Relaxed structures: CdZnW2O8

A uniaxial stress strained CdZnW2O8 along [010]. Positive strain is tensile. Indices refer to the conventional cell of the ordered crystal (P2). The atoms and the rest of the lattice relaxed, so that the only stress is the imposed one.

CdZnW2O8 (P2), +1% uniaxial strain along [010], relaxed in PBEsol (VASP):
{"group": "P2", "cell": {"a": 4.822, "b": 5.901, "c": 4.991, "beta": 90.95}, "sites": [["Cd", "1c", 0.5, 0.323, 0], ["O", "2e", 0.2002, 0.0934, 0.189], ["O", "2e", 0.219, 0.8929, 0.6903], ["O", "2e", 0.2502, 0.3733, 0.6288], ["O", "2e", 0.252, 0.6358, 0.1602], ["W", "1a", 0, 0.8207, 0], ["W", "1b", 0, 0.1735, 0.5], ["Zn", "1d", 0.5, 0.692, 0.5]]}

CdZnW2O8 (P2), +2% uniaxial strain along [010], relaxed in PBEsol (VASP):
{"group": "P2", "cell": {"a": 4.807, "b": 5.959, "c": 4.978, "beta": 90.92}, "sites": [["Cd", "1c", 0.5, 0.3244, 0], ["O", "2e", 0.2011, 0.0923, 0.1888], ["O", "2e", 0.2194, 0.8932, 0.6901], ["O", "2e", 0.2497, 0.3709, 0.6295], ["O", "2e", 0.252, 0.6373, 0.1609], ["W", "1a", 0, 0.8213, 0], ["W", "1b", 0, 0.1725, 0.5], ["Zn", "1d", 0.5, 0.6944, 0.5]]}

CdZnW2O8 (P2), +3% uniaxial strain along [010], relaxed in PBEsol (VASP):
{"group": "P2", "cell": {"a": 4.795, "b": 6.018, "c": 4.965, "beta": 90.91}, "sites": [["Cd", "1c", 0.5, 0.3254, 0], ["O", "2e", 0.202, 0.0911, 0.1886], ["O", "2e", 0.2196, 0.8936, 0.69], ["O", "2e", 0.2492, 0.3684, 0.6304], ["O", "2e", 0.252, 0.6389, 0.1617], ["W", "1a", 0, 0.8219, 0], ["W", "1b", 0, 0.1714, 0.5], ["Zn", "1d", 0.5, 0.6972, 0.5]]}

CdZnW2O8 (P2), +3% uniaxial strain along [010], other dimensions held, relaxed in PBEsol (VASP):
{"group": "P2", "cell": {"a": 4.838, "b": 6.018, "c": 5.004, "beta": 91.02}, "sites": [["Cd", "1c", 0.5, 0.3248, 0], ["O", "2e", 0.1998, 0.0918, 0.1894], ["O", "2e", 0.2176, 0.8921, 0.6907], ["O", "2e", 0.2486, 0.3661, 0.6309], ["O", "2e", 0.2516, 0.6401, 0.1607], ["W", "1a", 0, 0.8223, 0], ["W", "1b", 0, 0.1709, 0.5], ["Zn", "1d", 0.5, 0.7015, 0.5]]}
